Crystal record: MoW3Pt8 (Immm)

MoW3Pt8 was built from MoNi2 (P6/mmm) by replacing Ni by Pt, then replacing 75% of the Mo by W in an ordered pattern.

VASP relaxed the cell in r2SCAN, with PBE PAW potentials (Mo_sv, W_sv, Pt), a 450 eV cutoff, Gaussian smearing of 0.1 eV. A copy was also relaxed with the machine-learned potential PET-OMat-S.

Computing times, on virtual CPUs of a shared Intel Xeon server
Method | k-points | One run
r2SCAN (VASP) | 8×8×8 | not given
r2SCAN (GPAW) | 8×8×8 | 21 min on 8 CPUs
PET-OMat-S | n/a | under 1 s on 1 CPU
One run is the wall time to compute the 12-atom cell from scratch, at fixed geometry with those k-points, plus any analysis of its bands, orbitals and charges, which differs between methods.

The density of states is a broadened average over interpolated bands, and can be 20% or more from the value at the Fermi level itself.

The crystal is orthorhombic (Immm). Its primitive cell in extended XYZ format, in Å:
12
Lattice="4.4625 0 0 -2.2312 3.865 5.3549 2.2312 -3.865 5.3549" pbc="T T T"
Pt 2.231 -1.289 6.693
Pt 0 2.576 4.017
Pt 0 2.577 6.694
Pt 2.231 -1.288 4.016
Pt 4.462 -2.577 6.694
Pt 2.231 1.288 4.016
Pt 2.231 1.289 6.693
Pt 4.462 -2.576 4.017
W 0 0 10.703
W 0 0 2.677
W 0 0 5.362
Mo 0 0 8.032

Property | Method and value
Formation energy (eV/atom) | r2SCAN gives −0.159, PET-OMat-S gives −0.172
Volume per atom (Å³) | r2SCAN gives 15.39, PET-OMat-S gives 15.62
Bulk modulus (GPa) | PET-OMat-S gives 279
Density of states within 0.4 eV of E_F (states/eV per atom) | r2SCAN gives 0.71

It has no band gap in r2SCAN, and the states at the Fermi level are mainly Pt d and W d.

At 0 K, PET-OMat-S finds no imaginary vibration in a supercell of 24 atoms.